Crystal record: KInS2 (P3m1)

KInS2 was modelled from LiInS2 (P3m1) by replacing Li by K.

HSE06: hybrid DFT (VASP), gave the structure
r2SCAN: meta-GGA DFT (VASP), relaxed for itself
RPA@r2SCAN: random-phase approximation (VASP), at the HSE06 geometry

Computing times, on virtual CPUs of a shared Intel Xeon server
Method | k-points | One run
HSE06 (VASP) | 6×6×3 | not given
r2SCAN (VASP) | 9×9×4 | not given
rSCAN (GPAW) | 9×9×4 | 2.7 min on 2 CPUs
MGGAC (VASP) | 9×9×4 | not given
r2SCAN0 (VASP) | 5×5×3 | not given
RPA@r2SCAN (VASP) | n/a | not given
One run is the wall time to compute the 4-atom cell from scratch, at fixed geometry with those k-points, plus any analysis of its bands, orbitals and charges, which differs between methods. Semilocal runs correct the energies, forces and stresses of HSE06 (VASP) for a coarse k-mesh, and a single run's time leaves them out. The RPA's time for a cell covers about twenty starts of its program, on the primitive cell and several k-meshes, which count as one run.

A machine-learned potential finds that this structure, once disturbed, distorts and gains at least 82 meV per atom. The formation energy's elemental references include the S8 molecule. The RPA's numerical error is about 5 meV per atom in a crystal with a clear gap and 15 in one without, or at times three times that, so it doesn't resolve smaller differences.

The crystal is trigonal, P3m1 (No. 156), with a = 3.920 Å, c = 7.874 Å. Its sites are K 1a (0, 0, 0.980); S 1a (0, 0, 0.595), 1c (2/3, 1/3, 0.238); In 1b (1/3, 2/3, 0.427). K has 4 S at 3.03 to 3.05 Å; In has 6 S at 2.62 to 2.71 Å.

Method | Band gap (eV) | Formation energy (eV/atom) | Volume per atom (Å³) | Harmonic-mean electron mass (m_e)
HSE06 | 2.60 | −0.897 | 26.20 | n/a
r2SCAN | 2.13 | −1.019 | 26.29 | 0.241
RPA@r2SCAN | n/a | −1.075 | n/a | n/a

In HSE06 the gap is indirect; the valence edge is mainly S p; the conduction edge is mainly In s and S s. r2SCAN0 typically makes a semiconductor's gap 0.7 eV too wide. The hybrid r2SCAN0 in the program VASP disagrees on the band gap, giving 3.54 eV. All-electron LDA in the program FLEUR disagrees on the band gap, giving 1.39 eV.

At 0 K, PBEsol in the program Quantum ESPRESSO finds it unstable against strain.